Relaxed structures from a DFT study of Bi on W's site in WSe2 (P63/mmc)

They can include metastable forms and reference structures, such as a clean host or a free molecule. Learned potentials proposed many of the starting structures, and made any amorphous part.

A periodic cell (BiSe36W17, charge +1), relaxed in r2SCAN+rVV10:
54
Lattice="9.9001 0 0 4.95 8.5737 0 0 0 13.1509" pbc="T T T"
Se 1.839 0.782 1.531
Se 9.85 4.045 1.547
Se 4.932 0.938 1.577
Se 8.101 0.865 1.613
Se 3.299 3.817 1.624
Se 6.611 3.807 1.643
Se 4.949 6.704 1.645
Se 8.297 6.69 1.568
Se 11.521 6.665 1.552
W 3.37 1.912 3.284
W 6.474 1.865 3.289
Bi 10.075 1.997 3.287
W 4.958 4.78 3.285
W 11.585 4.849 3.285
W 8.233 4.888 3.284
W 6.718 7.537 3.284
W 13.075 7.526 3.28
W 9.913 7.612 3.284
Se 3.297 3.818 4.945
Se 6.612 3.808 4.928
Se 4.949 6.704 4.923
Se 1.842 0.779 5.038
Se 4.929 0.935 4.993
Se 8.099 0.866 4.958
Se 9.851 4.045 5.024
Se 8.298 6.688 5
Se 11.524 6.665 5.015
Se 3.297 1.903 8.201
Se 6.595 1.9 8.197
Se 9.896 1.9 8.195
Se 4.948 4.76 8.197
Se 8.246 4.759 8.199
Se 11.546 4.758 8.199
Se 6.595 7.617 8.202
Se 9.895 7.62 8.203
Se 13.196 7.62 8.198
W 1.65 0.956 9.861
W 4.952 0.958 9.86
W 8.249 0.955 9.859
W 3.301 3.813 9.859
W 6.6 3.811 9.858
W 9.901 3.811 9.858
W 4.95 6.671 9.86
W 8.249 6.669 9.859
W 11.552 6.67 9.858
Se 3.295 1.905 11.52
Se 6.597 1.903 11.521
Se 9.894 1.903 11.523
Se 4.947 4.763 11.521
Se 8.244 4.76 11.517
Se 11.546 4.761 11.517
Se 6.595 7.618 11.518
Se 9.896 7.619 11.516
Se 13.194 7.62 11.52

A periodic cell (BiSe36W17, charge +1, atomic moments summing to 1.7 μB), relaxed in r2SCAN+rVV10:
54
Lattice="9.9001 0 0 4.95 8.5737 0 0 0 13.1509" pbc="T T T"
Se 1.835 0.811 1.56
Se 4.959 0.934 1.552
Se 8.096 0.862 1.59
Se 3.269 3.795 1.648
Se 6.611 3.811 1.644
Se 9.872 4.05 1.559
Se 4.953 6.671 1.641
Se 8.291 6.7 1.557
Se 11.534 6.697 1.555
W 3.416 1.845 3.286
W 6.483 1.862 3.285
Bi 9.971 1.954 3.285
W 4.94 4.755 3.285
W 8.222 4.898 3.284
W 11.555 4.897 3.284
W 6.693 7.527 3.285
W 13.112 7.54 3.284
W 9.912 7.635 3.285
Se 3.268 3.796 4.921
Se 6.611 3.811 4.925
Se 4.953 6.671 4.929
Se 1.835 0.81 5.01
Se 4.96 0.932 5.018
Se 8.096 0.862 4.979
Se 9.872 4.049 5.01
Se 8.292 6.698 5.012
Se 11.535 6.694 5.014
Se 3.299 1.902 8.2
Se 6.599 1.902 8.199
Se 9.899 1.903 8.195
Se 4.947 4.759 8.197
Se 8.246 4.76 8.2
Se 11.549 4.76 8.198
Se 6.597 7.618 8.202
Se 9.899 7.621 8.203
Se 13.199 7.62 8.198
W 1.653 0.956 9.861
W 4.953 0.958 9.86
W 8.253 0.956 9.859
W 3.302 3.813 9.859
W 6.601 3.813 9.86
W 9.903 3.814 9.858
W 4.951 6.67 9.859
W 8.251 6.671 9.859
W 11.555 6.671 9.859
Se 3.297 1.905 11.521
Se 6.599 1.904 11.521
Se 9.897 1.905 11.523
Se 4.946 4.761 11.521
Se 8.246 4.762 11.517
Se 11.548 4.763 11.518
Se 6.596 7.619 11.518
Se 9.899 7.62 11.516
Se 13.198 7.621 11.52

A periodic cell (BiSe36W17, charge -1), relaxed in r2SCAN+rVV10:
54
Lattice="9.9001 0 0 4.95 8.5737 0 0 0 13.1509" pbc="T T T"
Se 1.857 0.784 1.509
Se 9.862 4.08 1.516
Se 4.952 0.946 1.57
Se 8.135 0.886 1.633
Se 3.278 3.801 1.635
Se 8.294 6.698 1.584
Se 11.543 6.682 1.581
Se 6.618 3.816 1.654
Se 4.961 6.673 1.652
W 3.384 1.871 3.286
W 6.506 1.865 3.287
Bi 10.124 2.033 3.287
W 4.936 4.749 3.287
W 8.246 4.89 3.288
W 11.558 4.85 3.288
W 6.7 7.547 3.286
W 9.908 7.633 3.287
W 13.131 7.563 3.288
Se 8.136 0.884 4.941
Se 3.279 3.8 4.939
Se 6.618 3.814 4.92
Se 4.962 6.672 4.923
Se 4.952 0.945 5.003
Se 8.294 6.699 4.991
Se 11.545 6.682 4.994
Se 1.86 0.783 5.062
Se 9.862 4.077 5.061
Se 3.31 1.911 8.201
Se 6.609 1.908 8.198
Se 9.909 1.91 8.196
Se 4.958 4.768 8.196
Se 8.255 4.768 8.201
Se 11.559 4.768 8.2
Se 6.606 7.622 8.202
Se 9.908 7.628 8.2
Se 13.208 7.627 8.196
W 1.663 0.961 9.863
W 4.963 0.963 9.864
W 8.263 0.962 9.863
W 3.314 3.82 9.862
W 6.61 3.817 9.863
W 9.912 3.82 9.862
W 4.96 6.675 9.863
W 8.261 6.677 9.863
W 11.565 6.677 9.861
Se 3.308 1.91 11.525
Se 6.61 1.908 11.529
Se 9.908 1.911 11.529
Se 4.958 4.767 11.529
Se 8.254 4.767 11.522
Se 11.561 4.769 11.523
Se 6.606 7.623 11.524
Se 9.91 7.625 11.525
Se 13.208 7.627 11.527

A periodic cell (BiSe36W17, charge -1, atomic moments summing to 1.6 μB), relaxed in r2SCAN+rVV10:
54
Lattice="9.9001 0 0 4.95 8.5737 0 0 0 13.1509" pbc="T T T"
Se 1.842 0.806 1.502
Se 9.87 4.055 1.508
Se 4.944 0.939 1.569
Se 8.091 0.862 1.567
Se 3.283 3.804 1.631
Se 6.614 3.81 1.647
Se 4.953 6.681 1.649
Se 8.279 6.69 1.597
Se 11.532 6.679 1.572
W 3.379 1.882 3.284
W 6.484 1.867 3.284
Bi 10.033 1.981 3.285
W 4.938 4.755 3.285
W 11.567 4.846 3.285
W 8.252 4.862 3.284
W 13.109 7.542 3.285
W 6.683 7.572 3.285
W 9.912 7.632 3.285
Se 3.283 3.804 4.938
Se 6.615 3.809 4.921
Se 4.953 6.68 4.922
Se 4.945 0.938 4.999
Se 8.091 0.861 5.002
Se 8.28 6.688 4.972
Se 11.532 6.678 4.998
Se 1.845 0.804 5.067
Se 9.87 4.052 5.062
Se 3.298 1.905 8.199
Se 6.597 1.903 8.196
Se 9.897 1.903 8.193
Se 4.948 4.762 8.192
Se 8.244 4.761 8.198
Se 11.548 4.761 8.197
Se 6.594 7.616 8.198
Se 9.896 7.621 8.198
Se 13.198 7.62 8.195
W 1.65 0.955 9.859
W 4.952 0.956 9.861
W 8.252 0.955 9.859
W 3.304 3.814 9.859
W 6.598 3.812 9.859
W 9.901 3.813 9.859
W 4.949 6.668 9.86
W 8.249 6.67 9.859
W 11.553 6.671 9.858
Se 3.296 1.904 11.522
Se 6.598 1.903 11.524
Se 9.897 1.903 11.526
Se 4.948 4.761 11.527
Se 8.243 4.76 11.52
Se 11.549 4.761 11.519
Se 6.595 7.617 11.52
Se 9.898 7.617 11.521
Se 13.197 7.619 11.523

A periodic cell (BiSe36W17, charge -3), relaxed in r2SCAN+rVV10:
54
Lattice="9.9001 0 0 4.95 8.5737 0 0 0 13.1509" pbc="T T T"
Se 1.832 0.827 1.511
Se 8.056 0.827 1.482
Se 9.897 4.021 1.512
Se 4.961 0.926 1.568
Se 3.271 3.781 1.644
Se 6.607 3.799 1.644
Se 4.954 6.654 1.65
Se 8.265 6.669 1.614
Se 11.545 6.68 1.58
W 3.394 1.842 3.288
W 6.502 1.865 3.284
Bi 9.885 1.888 3.287
W 4.931 4.732 3.288
W 8.25 4.819 3.286
W 11.549 4.85 3.287
W 13.136 7.538 3.291
W 6.655 7.567 3.29
W 9.914 7.621 3.288
Se 3.271 3.781 4.931
Se 6.609 3.797 4.926
Se 4.954 6.651 4.933
Se 4.965 0.924 5.006
Se 8.266 6.667 4.962
Se 11.544 6.675 4.997
Se 1.837 0.825 5.065
Se 8.057 0.824 5.093
Se 9.896 4.014 5.063
Se 3.3 1.89 8.197
Se 6.599 1.889 8.197
Se 9.899 1.893 8.194
Se 4.949 4.749 8.188
Se 8.245 4.747 8.198
Se 11.549 4.748 8.196
Se 6.594 7.602 8.197
Se 9.897 7.608 8.196
Se 13.201 7.608 8.193
W 1.653 0.94 9.861
W 4.953 0.943 9.866
W 8.254 0.942 9.863
W 3.306 3.801 9.863
W 6.596 3.798 9.862
W 9.902 3.801 9.865
W 4.949 6.651 9.865
W 8.25 6.657 9.863
W 11.555 6.657 9.861
Se 3.298 1.89 11.531
Se 6.601 1.889 11.534
Se 9.9 1.89 11.533
Se 4.95 4.747 11.539
Se 8.242 4.747 11.528
Se 11.551 4.75 11.528
Se 6.596 7.605 11.529
Se 9.9 7.604 11.53
Se 13.199 7.607 11.53

A periodic cell (BiSe36W17, charge -2, atomic moments summing to 0.8 μB), relaxed in r2SCAN+rVV10:
54
Lattice="9.9001 0 0 4.95 8.5737 0 0 0 13.1509" pbc="T T T"
Se 1.858 0.813 1.494
Se 9.887 4.067 1.498
Se 4.961 0.947 1.573
Se 8.104 0.868 1.57
Se 3.282 3.803 1.641
Se 6.619 3.817 1.648
Se 4.963 6.676 1.65
Se 8.286 6.693 1.599
Se 11.549 6.689 1.583
W 3.389 1.867 3.286
W 6.511 1.88 3.285
Bi 10.041 1.989 3.287
W 4.941 4.753 3.287
W 8.255 4.864 3.287
W 11.557 4.854 3.287
W 6.685 7.568 3.287
W 9.916 7.637 3.287
W 13.14 7.56 3.289
Se 3.282 3.802 4.933
Se 6.62 3.816 4.924
Se 4.963 6.675 4.927
Se 4.962 0.946 5
Se 8.104 0.866 5.004
Se 8.287 6.692 4.975
Se 11.549 6.686 4.992
Se 1.861 0.812 5.078
Se 9.886 4.062 5.078
Se 3.312 1.912 8.2
Se 6.61 1.91 8.197
Se 9.91 1.912 8.195
Se 4.96 4.769 8.192
Se 8.257 4.768 8.199
Se 11.561 4.769 8.198
Se 6.606 7.623 8.2
Se 9.909 7.629 8.198
Se 13.21 7.628 8.195
W 1.664 0.961 9.862
W 4.964 0.964 9.864
W 8.265 0.963 9.863
W 3.316 3.821 9.862
W 6.61 3.819 9.862
W 9.914 3.821 9.863
W 4.962 6.675 9.863
W 8.262 6.677 9.863
W 11.566 6.678 9.861
Se 3.31 1.911 11.528
Se 6.612 1.909 11.53
Se 9.91 1.911 11.53
Se 4.96 4.768 11.533
Se 8.255 4.768 11.525
Se 11.563 4.77 11.525
Se 6.608 7.625 11.526
Se 9.911 7.625 11.527
Se 13.21 7.627 11.528

A periodic cell (BiSe36W17, atomic moments summing to 0.9 μB), relaxed in r2SCAN+rVV10:
54
Lattice="9.9001 0 0 4.95 8.5737 0 0 0 13.1509" pbc="T T T"
Se 1.841 0.784 1.522
Se 9.851 4.061 1.531
Se 4.935 0.938 1.569
Se 8.115 0.876 1.625
Se 3.283 3.805 1.625
Se 6.612 3.809 1.65
Se 8.289 6.692 1.578
Se 11.526 6.671 1.565
Se 4.95 6.684 1.651
W 3.374 1.89 3.284
W 6.479 1.858 3.285
Bi 10.096 2.017 3.285
W 4.939 4.756 3.285
W 11.572 4.844 3.285
W 8.24 4.886 3.285
W 13.093 7.542 3.284
W 6.703 7.551 3.284
W 9.904 7.622 3.284
Se 8.115 0.875 4.944
Se 3.283 3.805 4.944
Se 6.612 3.808 4.92
Se 4.951 6.683 4.918
Se 1.844 0.782 5.046
Se 4.935 0.937 5
Se 9.851 4.059 5.041
Se 8.289 6.692 4.991
Se 11.527 6.67 5.004
Se 3.296 1.903 8.2
Se 6.596 1.901 8.196
Se 9.896 1.901 8.194
Se 4.947 4.761 8.195
Se 8.243 4.76 8.199
Se 11.547 4.759 8.198
Se 6.594 7.616 8.201
Se 9.896 7.62 8.2
Se 13.195 7.62 8.196
W 1.65 0.954 9.86
W 4.951 0.956 9.86
W 8.25 0.954 9.859
W 3.301 3.813 9.859
W 6.598 3.811 9.859
W 9.9 3.812 9.858
W 4.948 6.669 9.859
W 8.249 6.67 9.859
W 11.552 6.67 9.858
Se 3.295 1.904 11.521
Se 6.596 1.901 11.523
Se 9.895 1.903 11.524
Se 4.947 4.761 11.524
Se 8.243 4.76 11.518
Se 11.547 4.761 11.518
Se 6.594 7.617 11.519
Se 9.897 7.618 11.519
Se 13.195 7.62 11.522

A periodic cell (BiSe36W17, atomic moments summing to 2.4 μB), relaxed in r2SCAN+rVV10:
54
Lattice="9.9001 0 0 4.95 8.5737 0 0 0 13.1509" pbc="T T T"
Se 1.839 0.83 1.541
Se 8.073 0.849 1.54
Se 9.89 4.044 1.541
Se 4.963 0.933 1.559
Se 3.274 3.798 1.649
Se 6.613 3.811 1.642
Se 4.954 6.675 1.641
Se 8.282 6.693 1.57
Se 11.536 6.699 1.563
W 3.413 1.849 3.285
W 6.489 1.87 3.284
Bi 9.923 1.926 3.285
W 4.943 4.757 3.285
W 8.229 4.879 3.285
W 11.556 4.891 3.284
W 6.683 7.543 3.285
W 13.119 7.542 3.285
W 9.914 7.636 3.285
Se 3.274 3.798 4.92
Se 6.614 3.811 4.926
Se 4.955 6.675 4.929
Se 1.84 0.829 5.028
Se 8.073 0.849 5.029
Se 4.965 0.932 5.011
Se 9.89 4.043 5.029
Se 8.283 6.692 4.999
Se 11.536 6.697 5.007
Se 3.3 1.905 8.199
Se 6.599 1.905 8.199
Se 9.899 1.904 8.194
Se 4.948 4.761 8.194
Se 8.247 4.761 8.199
Se 11.55 4.762 8.198
Se 6.596 7.619 8.2
Se 9.899 7.622 8.201
Se 13.201 7.62 8.198
W 1.652 0.956 9.86
W 4.954 0.958 9.86
W 8.255 0.957 9.859
W 3.305 3.814 9.859
W 6.6 3.815 9.859
W 9.903 3.813 9.859
W 4.952 6.668 9.86
W 8.252 6.671 9.859
W 11.555 6.671 9.858
Se 3.298 1.905 11.521
Se 6.6 1.905 11.521
Se 9.899 1.905 11.524
Se 4.948 4.761 11.525
Se 8.246 4.761 11.518
Se 11.55 4.763 11.519
Se 6.597 7.619 11.519
Se 9.9 7.619 11.518
Se 13.2 7.62 11.519

A periodic cell (BiSe36W17, atomic moments summing to 0.8 μB), relaxed in r2SCAN+rVV10:
54
Lattice="9.9001 0 0 4.95 8.5737 0 0 0 13.1509" pbc="T T T"
Se 1.83 0.78 1.599
Se 8.049 0.772 1.555
Se 4.967 0.882 1.594
Se 9.889 3.978 1.589
Se 8.286 6.626 1.581
Se 11.528 6.639 1.583
Se 3.256 3.741 1.675
Se 6.589 3.766 1.654
Se 4.948 6.625 1.666
W 3.404 1.783 3.305
W 6.511 1.841 3.305
Bi 9.841 1.861 3.303
W 4.918 4.701 3.305
W 8.205 4.809 3.306
W 11.525 4.846 3.305
W 6.701 7.475 3.304
W 13.109 7.495 3.305
W 9.904 7.566 3.305
Se 3.256 3.74 4.935
Se 4.948 6.624 4.944
Se 1.829 0.78 5.008
Se 4.968 0.88 5.016
Se 6.588 3.765 4.957
Se 9.89 3.976 5.022
Se 8.286 6.626 5.029
Se 11.528 6.637 5.027
Se 8.05 0.771 5.055
Se 3.299 1.899 8.219
Se 6.598 1.901 8.22
Se 9.899 1.899 8.216
Se 4.945 4.756 8.216
Se 8.247 4.756 8.22
Se 11.548 4.758 8.218
Se 6.597 7.615 8.222
Se 9.9 7.618 8.221
Se 13.199 7.614 8.22
W 1.653 0.951 9.882
W 4.953 0.954 9.881
W 8.253 0.952 9.881
W 3.302 3.809 9.881
W 6.6 3.81 9.881
W 9.903 3.809 9.88
W 4.952 6.664 9.88
W 8.252 6.667 9.881
W 11.554 6.666 9.881
Se 3.298 1.899 11.544
Se 6.598 1.901 11.543
Se 9.898 1.9 11.546
Se 4.945 4.756 11.545
Se 8.247 4.757 11.539
Se 11.548 4.758 11.542
Se 6.597 7.615 11.542
Se 9.9 7.616 11.54
Se 13.199 7.615 11.541

A periodic cell (BiSe76W37, charge +1, atomic moments summing to 1.7 μB), relaxed in r2SCAN+rVV10:
114
Lattice="-11.5501 -8.5737 0 -13.2001 5.7158 0 -6.6001 0 -13.1509" pbc="T T T"
Se -18.157 -4.486 -11.567
Se -29.463 -2.051 -11.566
Se -26.293 -1.953 -11.557
Se -9.996 -1.982 -11.556
Se -19.82 -1.788 -11.557
Se -16.49 -1.801 -11.558
Se -8.485 0.81 -11.563
Se -11.649 0.905 -11.561
Se -16.413 3.741 -11.559
Se -24.71 -4.779 -11.532
Se -21.421 -4.78 -11.498
Se -14.879 -4.787 -11.499
Se -23.066 -1.911 -11.535
Se -13.233 -1.938 -11.533
Se -24.774 0.918 -11.537
Se -14.85 0.949 -11.542
Se -21.469 0.984 -11.536
Se -18.161 0.991 -11.532
Se -19.806 3.84 -11.498
Bi -18.142 -6.664 -9.864
W -14.688 -6.742 -9.863
W -26.353 -3.842 -9.863
W -23.075 -3.813 -9.863
W -13.215 -3.838 -9.863
W -19.824 -3.633 -9.863
W -16.479 -3.643 -9.863
W -8.394 -1.063 -9.863
W -24.71 -0.979 -9.863
W -11.6 -0.983 -9.863
W -21.454 -0.904 -9.863
W -18.153 -0.9 -9.863
W -14.853 -0.933 -9.863
W -10.06 1.833 -9.863
W -23.146 1.874 -9.863
W -19.817 1.925 -9.863
W -16.478 1.889 -9.863
W -13.22 1.888 -9.863
W -18.013 4.652 -9.863
Se -16.264 -7.767 -8.16
Se -21.421 -4.781 -8.229
Se -14.879 -4.787 -8.227
Se -11.574 -4.798 -8.189
Se -18.157 -4.486 -8.159
Se -26.293 -1.953 -8.169
Se -9.996 -1.982 -8.17
Se -23.066 -1.911 -8.191
Se -13.232 -1.938 -8.193
Se -19.82 -1.788 -8.169
Se -16.49 -1.801 -8.167
Se -8.484 0.81 -8.164
Se -14.85 0.949 -8.184
Se -11.649 0.905 -8.166
Se -21.47 0.984 -8.19
Se -18.161 0.991 -8.194
Se -16.413 3.741 -8.167
Se -19.806 3.84 -8.228
Se -13.16 3.794 -8.194
Se -18.148 -6.668 -4.964
Se -19.802 -3.806 -4.954
Se -16.495 -3.808 -4.954
Se -18.149 -0.951 -4.951
Se -11.551 -0.953 -4.95
Se -8.251 -0.957 -4.955
Se -4.947 -0.956 -4.953
Se -19.801 1.905 -4.952
Se -9.904 1.907 -4.955
Se -14.842 -6.669 -4.95
Se -11.547 -6.668 -4.939
Se -23.099 -3.807 -4.948
Se -13.197 -3.812 -4.947
Se -9.902 -3.813 -4.946
Se -21.452 -0.951 -4.946
Se -14.847 -0.951 -4.95
Se -16.499 1.905 -4.949
Se -13.201 1.909 -4.949
Se -14.848 4.766 -4.946
W -13.199 -7.621 -3.279
W -21.449 -4.763 -3.29
W -18.148 -4.762 -3.296
W -14.849 -4.763 -3.287
W -11.549 -4.762 -3.278
W -8.249 -4.762 -3.284
W -23.098 -1.905 -3.278
W -19.798 -1.904 -3.287
W -16.498 -1.904 -3.289
W -13.2 -1.905 -3.287
W -9.9 -1.904 -3.288
W -6.6 -1.906 -3.29
W -18.15 0.954 -3.288
W -14.849 0.954 -3.286
W -11.55 0.954 -3.288
W -8.25 0.953 -3.298
W -4.949 0.953 -3.295
W -16.499 3.811 -3.287
W -13.198 3.811 -3.284
Se -14.855 -6.668 -1.625
Se -11.549 -6.668 -1.611
Se -23.096 -3.815 -1.621
Se -19.796 -3.812 -1.629
Se -16.501 -3.811 -1.627
Se -13.203 -3.807 -1.621
Se -9.897 -3.806 -1.62
Se -6.599 -3.809 -1.624
Se -21.444 -0.951 -1.62
Se -18.147 -0.952 -1.626
Se -14.85 -0.951 -1.625
Se -11.549 -0.951 -1.625
Se -4.951 -0.951 -1.628
Se -8.248 -0.949 -1.63
Se -16.501 1.905 -1.624
Se -13.199 1.906 -1.622
Se -9.897 1.904 -1.63
Se -6.601 1.906 -1.636
Se -14.851 4.76 -1.62

A periodic cell (BiSe76W37, charge -1), relaxed in r2SCAN+rVV10:
114
Lattice="-11.5501 -8.5737 0 -13.2001 5.7158 0 -6.6001 0 -13.1509" pbc="T T T"
Se -18.175 -4.471 -11.584
Se -29.453 -2.069 -11.59
Se -11.643 0.91 -11.55
Se -24.708 -4.779 -11.531
Se -21.419 -4.778 -11.497
Se -14.873 -4.781 -11.51
Se -9.988 -1.968 -11.55
Se -26.308 -1.943 -11.544
Se -23.067 -1.908 -11.533
Se -13.235 -1.936 -11.531
Se -19.824 -1.782 -11.548
Se -16.494 -1.817 -11.545
Se -8.455 0.835 -11.537
Se -24.775 0.922 -11.533
Se -14.85 0.946 -11.545
Se -21.471 0.995 -11.533
Se -18.159 0.996 -11.532
Se -16.412 3.743 -11.548
Se -19.804 3.846 -11.498
W -14.715 -6.711 -9.863
Bi -18.037 -6.614 -9.865
W -26.346 -3.841 -9.863
W -23.071 -3.814 -9.863
W -13.221 -3.837 -9.863
W -16.471 -3.679 -9.863
W -19.827 -3.64 -9.864
W -24.709 -0.979 -9.864
W -11.603 -0.985 -9.864
W -8.375 -1.041 -9.864
W -21.458 -0.892 -9.863
W -18.156 -0.89 -9.863
W -14.854 -0.928 -9.863
W -10.037 1.842 -9.864
W -23.151 1.885 -9.864
W -19.814 1.936 -9.863
W -16.47 1.885 -9.863
W -13.227 1.886 -9.863
W -18.026 4.66 -9.863
Se -21.419 -4.778 -8.231
Se -14.873 -4.781 -8.217
Se -11.575 -4.794 -8.194
Se -9.988 -1.969 -8.178
Se -26.308 -1.942 -8.183
Se -23.067 -1.908 -8.194
Se -13.235 -1.936 -8.196
Se -19.824 -1.782 -8.179
Se -16.494 -1.818 -8.181
Se -8.455 0.835 -8.191
Se -14.85 0.946 -8.182
Se -11.642 0.909 -8.177
Se -21.471 0.995 -8.194
Se -18.159 0.996 -8.195
Se -16.412 3.744 -8.178
Se -19.804 3.845 -8.228
Se -13.158 3.795 -8.195
Se -16.254 -7.784 -8.137
Se -18.175 -4.472 -8.143
Se -18.147 -6.667 -4.966
Se -14.841 -6.668 -4.951
Se -19.802 -3.805 -4.956
Se -16.494 -3.808 -4.956
Se -18.149 -0.951 -4.954
Se -14.847 -0.951 -4.951
Se -11.55 -0.953 -4.953
Se -8.25 -0.956 -4.959
Se -4.946 -0.956 -4.955
Se -19.801 1.905 -4.954
Se -16.499 1.906 -4.951
Se -13.201 1.909 -4.951
Se -9.903 1.907 -4.959
Se -11.547 -6.667 -4.94
Se -23.1 -3.806 -4.949
Se -13.196 -3.812 -4.948
Se -9.902 -3.813 -4.948
Se -21.453 -0.951 -4.947
Se -14.848 4.767 -4.948
W -13.199 -7.621 -3.278
W -21.449 -4.763 -3.29
W -18.149 -4.761 -3.297
W -14.849 -4.763 -3.286
W -11.549 -4.762 -3.277
W -8.249 -4.761 -3.285
W -23.098 -1.905 -3.277
W -19.799 -1.904 -3.288
W -16.498 -1.905 -3.289
W -13.199 -1.904 -3.286
W -9.899 -1.904 -3.289
W -6.599 -1.905 -3.291
W -18.15 0.954 -3.288
W -14.849 0.954 -3.287
W -11.55 0.954 -3.289
W -8.25 0.953 -3.299
W -4.948 0.953 -3.295
W -16.499 3.811 -3.286
W -13.199 3.812 -3.284
Se -14.855 -6.668 -1.621
Se -11.548 -6.668 -1.609
Se -23.096 -3.816 -1.619
Se -19.797 -3.812 -1.627
Se -16.502 -3.811 -1.625
Se -13.203 -3.806 -1.618
Se -9.895 -3.805 -1.619
Se -6.598 -3.808 -1.622
Se -21.443 -0.95 -1.619
Se -18.147 -0.952 -1.624
Se -14.85 -0.951 -1.623
Se -11.548 -0.95 -1.623
Se -8.247 -0.948 -1.629
Se -4.951 -0.95 -1.626
Se -16.5 1.905 -1.623
Se -13.198 1.906 -1.621
Se -9.896 1.903 -1.629
Se -6.601 1.907 -1.635
Se -14.851 4.761 -1.617

A periodic cell (BiSe76W37, charge -3), relaxed in r2SCAN+rVV10:
114
Lattice="-11.5501 -8.5737 0 -13.2001 5.7158 0 -6.6001 0 -13.1509" pbc="T T T"
Se -16.279 -7.745 -11.631
Se -18.151 -4.503 -11.633
Se -8.475 0.82 -11.64
Se -24.715 -4.774 -11.531
Se -21.422 -4.776 -11.503
Se -14.877 -4.781 -11.501
Se -9.965 -1.952 -11.542
Se -26.329 -1.937 -11.543
Se -23.07 -1.909 -11.527
Se -13.23 -1.927 -11.532
Se -19.809 -1.827 -11.542
Se -16.495 -1.834 -11.545
Se -24.771 0.929 -11.528
Se -11.614 0.921 -11.543
Se -21.464 0.981 -11.529
Se -18.158 0.987 -11.53
Se -14.85 0.955 -11.537
Se -19.802 3.842 -11.502
Se -16.441 3.773 -11.544
Bi -18.165 -6.67 -9.864
W -14.732 -6.709 -9.862
W -26.357 -3.834 -9.863
W -23.074 -3.817 -9.864
W -13.217 -3.827 -9.863
W -19.826 -3.692 -9.863
W -16.474 -3.688 -9.863
W -24.719 -0.977 -9.863
W -11.593 -0.979 -9.863
W -8.346 -1.038 -9.864
W -21.445 -0.91 -9.863
W -18.148 -0.905 -9.863
W -14.857 -0.929 -9.863
W -23.141 1.89 -9.863
W -19.808 1.931 -9.864
W -16.48 1.9 -9.864
W -13.216 1.891 -9.863
W -10.015 1.868 -9.864
W -18.059 4.684 -9.864
Se -21.422 -4.776 -8.223
Se -14.877 -4.781 -8.224
Se -11.57 -4.787 -8.197
Se -9.964 -1.951 -8.185
Se -26.328 -1.937 -8.183
Se -23.07 -1.909 -8.199
Se -13.23 -1.926 -8.195
Se -19.808 -1.828 -8.185
Se -16.495 -1.834 -8.181
Se -11.613 0.921 -8.184
Se -21.463 0.981 -8.197
Se -18.158 0.988 -8.197
Se -14.85 0.955 -8.191
Se -19.802 3.842 -8.226
Se -16.441 3.773 -8.183
Se -13.164 3.799 -8.195
Se -16.28 -7.745 -8.097
Se -18.15 -4.504 -8.094
Se -8.475 0.819 -8.086
Se -18.149 -6.668 -4.963
Se -14.847 -6.668 -4.954
Se -23.1 -3.808 -4.952
Se -19.806 -3.81 -4.954
Se -16.498 -3.81 -4.957
Se -13.198 -3.811 -4.952
Se -9.902 -3.813 -4.95
Se -21.452 -0.954 -4.95
Se -18.151 -0.952 -4.953
Se -14.848 -0.952 -4.951
Se -11.549 -0.955 -4.955
Se -8.248 -0.957 -4.956
Se -4.95 -0.954 -4.956
Se -19.8 1.905 -4.954
Se -16.5 1.906 -4.952
Se -13.2 1.907 -4.954
Se -9.9 1.909 -4.956
Se -14.85 4.766 -4.952
Se -11.549 -6.668 -4.946
W -13.2 -7.62 -3.282
W -21.453 -4.762 -3.284
W -18.149 -4.761 -3.294
W -14.851 -4.762 -3.288
W -11.55 -4.762 -3.281
W -8.249 -4.764 -3.288
W -23.099 -1.905 -3.281
W -19.801 -1.905 -3.287
W -16.5 -1.907 -3.289
W -13.198 -1.906 -3.286
W -9.899 -1.906 -3.288
W -6.597 -1.906 -3.287
W -18.15 0.954 -3.287
W -14.848 0.955 -3.288
W -11.549 0.952 -3.292
W -8.249 0.951 -3.296
W -4.949 0.953 -3.293
W -16.5 3.812 -3.288
W -13.199 3.81 -3.289
Se -14.854 -6.667 -1.621
Se -11.55 -6.668 -1.612
Se -23.102 -3.812 -1.618
Se -19.799 -3.811 -1.622
Se -16.502 -3.811 -1.622
Se -13.203 -3.81 -1.619
Se -9.897 -3.809 -1.62
Se -6.6 -3.811 -1.62
Se -21.448 -0.951 -1.619
Se -18.148 -0.953 -1.624
Se -14.851 -0.952 -1.624
Se -11.548 -0.951 -1.622
Se -8.248 -0.951 -1.625
Se -4.948 -0.95 -1.621
Se -16.499 1.906 -1.623
Se -13.197 1.905 -1.621
Se -9.898 1.902 -1.627
Se -6.601 1.906 -1.63
Se -14.849 4.761 -1.62
